Computed properties of Ca2Ni2Al (Immm)

The starting structure is a calculated one from the Alexandria database (agm002196730).

How was it computed?
VASP relaxed the cell in r2SCAN, with PBE PAW potentials (Al, Ca_sv, Ni), a 520 eV cutoff, Gaussian smearing of 0.1 eV. That geometry also served for RPA@r2SCAN (VASP). A copy was also relaxed with PBEsol (VASP) and the machine-learned potential MACE-MPA-0.

Computing times, on virtual CPUs of a shared Intel Xeon server
Method | k-points | One run
r2SCAN (VASP) | 11×11×11 | not given
r2SCAN (GPAW) | 11×11×11 | 10 min on 8 CPUs
PBEsol (VASP) | 11×11×11 | not given
RPA@r2SCAN (VASP) | n/a | not given
MACE-MPA-0 | n/a | under 1 s on 1 CPU
PBEsol+DMFT (w2dynamics) | 10×10×10 | not given
One run is the wall time to compute the 5-atom cell from scratch, at fixed geometry with those k-points, plus any analysis of its bands, orbitals and charges, which differs between methods. The RPA's time for a cell covers about twenty starts of its program, on the primitive cell and several k-meshes, which count as one run. DMFT's k-points and times are for primitive cells, which can have fewer atoms, and one run covers its bands and all the iterations of its loop.

The properties listed below are for a state with no moment on Ni. The RPA's numerical error is about 5 meV per atom in a crystal with a clear gap and 15 in one without, or at times three times that, so it doesn't resolve smaller differences. Its formation energies count from magnetic elements whose own energies can be 0.1 to 0.2 eV per atom off. The density of states is a broadened average over interpolated bands, and can be 20% or more from the value at the Fermi level itself.

Where are the atoms?
The crystal is orthorhombic, Immm (No. 71), with a = 4.014 Å, b = 5.443 Å, c = 9.018 Å. Its sites are Al 2b (1/2, 0, 0); Ca 4i (0, 0, 0.306); Ni 4g (0, 0.244, 0).

What is known of its stability?
At 0 K, MACE-MPA-0 finds no imaginary vibration in a supercell of 40 atoms.

What does the calculation predict?
Property | r2SCAN | PBEsol | RPA@r2SCAN | MACE-MPA-0
Formation energy (eV/atom) | −0.287 | −0.299 | −0.268 | −0.330
Volume per atom (Å³) | 19.70 | 19.07 | n/a | 20.07
Bulk modulus (GPa) | n/a | n/a | n/a | 45
Density of states at E_F (states/eV per atom) | 0.48 | 0.55 | n/a | n/a

It has no band gap in r2SCAN. Dynamical mean-field theory (PBEsol+DMFT in w2dynamics; U = 8.5 eV and J = 0.93 eV on Ni d) describes the paramagnet at 600 K. Such results depend on U and J. The paramagnet is a Fermi liquid. It has a mass enhancement of 1.1 and no large unscreened d moment.